Relaxed structures: Ga3Al3N5P

One point defect at a time was put into Ga3Al3N5P: P-on-N antisite (site 1 of 5); N interstitial. The perfect cell has 36 atoms. Its lattice was held, and the atoms relaxed.

A neutral P-on-N antisite (site 1 of 5) in Ga3Al3N5P (P3m1), 36-atom cell, relaxed in r2SCAN (VASP):
{"group": "P31m", "cell": {"a": 5.628, "c": 16.067}, "sites": [["Al", "1a", 0, 0, 0.1784], ["Al", "1a", 0, 0, 0.836], ["Al", "2b", "1/3", "2/3", 0.1814], ["Al", "2b", "1/3", "2/3", 0.803], ["Al", "3c", 0, 0.625, 0.6458], ["Ga", "1a", 0, 0, 0.4966], ["Ga", "2b", "1/3", "2/3", 0.4889], ["Ga", "3c", 0, 0.6615, 0.0259], ["Ga", "3c", 0, 0.6699, 0.3339], ["N", "1a", 0, 0, 0.0609], ["N", "1a", 0, 0, 0.3745], ["N", "2b", "1/3", "2/3", 0.0653], ["N", "2b", "1/3", "2/3", 0.3692], ["N", "2b", "1/3", "2/3", 0.6854], ["N", "3c", 0, 0.6582, 0.5297], ["N", "3c", 0, 0.6689, 0.2129], ["P", "1a", 0, 0, 0.6953], ["P", "3c", 0, 0.6399, 0.8824]]}

A neutral P-on-N antisite (site 1 of 5) in Ga3Al3N5P (P3m1), 36-atom cell, relaxed in PBEsol (VASP):
{"group": "P31m", "cell": {"a": 5.612, "c": 16.121}, "sites": [["Al", "1a", 0, 0, 0.1606], ["Al", "1a", 0, 0, 0.8213], ["Al", "2b", "1/3", "2/3", 0.1992], ["Al", "2b", "1/3", "2/3", 0.8179], ["Al", "3c", 0, 0.373, 0.3555], ["Ga", "1a", 0, 0, 0.5045], ["Ga", "2b", "1/3", "2/3", 0.5118], ["Ga", "3c", 0, 0.3299, 0.6662], ["Ga", "3c", 0, 0.339, 0.9729], ["N", "1a", 0, 0, 0.626], ["N", "1a", 0, 0, 0.9392], ["N", "2b", "1/3", "2/3", 0.3161], ["N", "2b", "1/3", "2/3", 0.631], ["N", "2b", "1/3", "2/3", 0.9341], ["N", "3c", 0, 0.331, 0.7866], ["N", "3c", 0, 0.3404, 0.4713], ["P", "1a", 0, 0, 0.3018], ["P", "3c", 0, 0.3673, 0.1162]]}

A neutral N interstitial in Ga3Al3N5P (P3m1), 36-atom cell, relaxed in r2SCAN (VASP):
37
Lattice="4.8743 2.8142 0 0 5.6284 0 0 0 16.0667" pbc="T T T"
P 2.244 5.048 1.352
P 0.151 1.902 1.998
P 3.347 1.994 1.998
N 1.737 4.755 2.981
Al 0.155 3.842 3.159
Al 3.325 3.848 3.274
Al 1.745 6.584 3.274
N 1.688 1.016 5.138
N 0.036 3.773 5.061
N 3.349 3.768 5.138
Al 1.677 4.721 5.59
Al 0.06 1.923 5.654
Al 3.32 7.534 5.654
N 0.018 1.894 7.522
N 1.637 4.698 7.475
N 3.275 7.511 7.522
Ga 0.021 3.765 8.113
Ga 3.255 3.764 8.096
Ga 1.638 6.565 8.096
N 3.2 3.733 10.041
N 1.583 6.534 10.041
N 4.839 6.546 10.052
Ga 3.201 1.851 10.621
Ga 4.829 4.66 10.621
Ga 1.58 4.664 10.654
N 3.153 1.823 12.56
N 1.527 4.634 12.612
N 4.781 4.633 12.56
Al 1.527 0.904 13.1
Al 3.171 3.685 13.1
Al 4.744 6.491 13.084
N 1.489 0.902 14.969
N 3.15 3.653 14.969
N 4.665 6.445 14.963
Ga 1.399 4.56 15.449
Ga 3.106 1.803 15.651
Ga 4.739 4.603 15.651

A neutral N interstitial in Ga3Al3N5P (P3m1), 36-atom cell, relaxed in PBEsol (VASP):
37
Lattice="4.8601 2.806 0 0 5.6119 0 0 0 16.1211" pbc="T T T"
P 2.28 5.058 1.353
P 0.163 1.89 1.973
P 3.339 2.002 1.973
N 1.752 4.753 2.981
Al 0.161 3.834 3.156
Al 3.336 3.836 3.3
Al 1.75 6.583 3.3
N 0.044 3.767 5.072
N 1.691 1.017 5.168
N 3.347 3.762 5.168
Al 1.678 4.71 5.614
Al 0.068 1.925 5.681
Al 3.321 7.514 5.681
N 1.633 4.684 7.508
N 0.02 1.892 7.558
N 3.269 7.49 7.558
Ga 3.248 3.755 8.13
Ga 1.635 6.547 8.13
Ga 0.024 3.755 8.152
N 3.189 3.72 10.074
N 1.576 6.513 10.074
N 4.822 6.525 10.089
Ga 3.188 1.845 10.658
Ga 1.573 4.649 10.689
Ga 4.812 4.645 10.658
N 3.135 1.813 12.597
N 1.514 4.616 12.644
N 4.758 4.615 12.597
Al 1.514 0.891 13.141
Al 3.149 3.671 13.141
Al 4.726 6.47 13.125
N 1.467 0.884 15.02
N 3.119 3.634 15.02
N 4.639 6.42 15.014
Ga 1.377 4.536 15.531
Ga 3.078 1.787 15.689
Ga 4.706 4.578 15.689
